Relaxed structures: TiSnPtS6

In TiSnPtS6, every S atom was replaced by Se or Te. Each began in the structure of TiSnPtS6, and the atoms and the lattice relaxed within its symmetry.

TiSnPtS6 (R3), relaxed in r2SCAN+D3(BJ) (VASP):
{"group": "R3", "cell": {"a": 6.122, "c": 17.236}, "sites": [["Pt", "3a", 0, 0, 0.6669], ["S", "9b", 0.0049, 0.3579, 0.4137], ["S", "9b", 0.0061, 0.6833, 0.5866], ["Sn", "3a", 0, 0, 0.3386], ["Ti", "3a", 0, 0, 0.9937]]}

TiSnPtSe6 (R3), relaxed in rev-vdW-DF2 (VASP):
{"group": "R3", "cell": {"a": 6.454, "c": 17.661}, "sites": [["Pt", "3a", 0, 0, 0.3331], ["Se", "9b", 0.0171, 0.6736, 0.0845], ["Se", "9b", 0.0311, 0.3344, 0.9153], ["Sn", "3a", 0, 0, 0.6578], ["Ti", "3a", 0, 0, 0.0098]]}

TiSnPtTe6 (R3), relaxed in rev-vdW-DF2 (VASP):
{"group": "R3", "cell": {"a": 7.18, "c": 17.178}, "sites": [["Pt", "3a", 0, 0, 0.3324], ["Sn", "3a", 0, 0, 0.6639], ["Te", "9b", 0.0308, 0.6883, 0.0894], ["Te", "9b", 0.0404, 0.3339, 0.9111], ["Ti", "3a", 0, 0, 0.0024]]}

TiSnPtSe6 (R3), held on the lattice of TiSnPtS6, relaxed in r2SCAN+D3(BJ) (VASP):
{"group": "R3", "cell": {"a": 6.122, "c": 17.236}, "sites": [["Pt", "3a", 0, 0, 0.6666], ["Se", "9b", 0.0013, 0.3572, 0.4225], ["Se", "9b", 0.0061, 0.6796, 0.5775], ["Sn", "3a", 0, 0, 0.3384], ["Ti", "3a", 0, 0, 0.9951]]}

TiSnPtSe6 (R3), held on the lattice of TiSnPtS6, relaxed in rev-vdW-DF2 (VASP):
{"group": "R3", "cell": {"a": 6.151, "c": 17.105}, "sites": [["Pt", "3a", 0, 0, 0.3335], ["Se", "9b", 0.001, 0.3614, 0.5755], ["Se", "9b", 0.0129, 0.6741, 0.0913], ["Sn", "3a", 0, 0, 0.66], ["Ti", "3a", 0, 0, 0.0063]]}
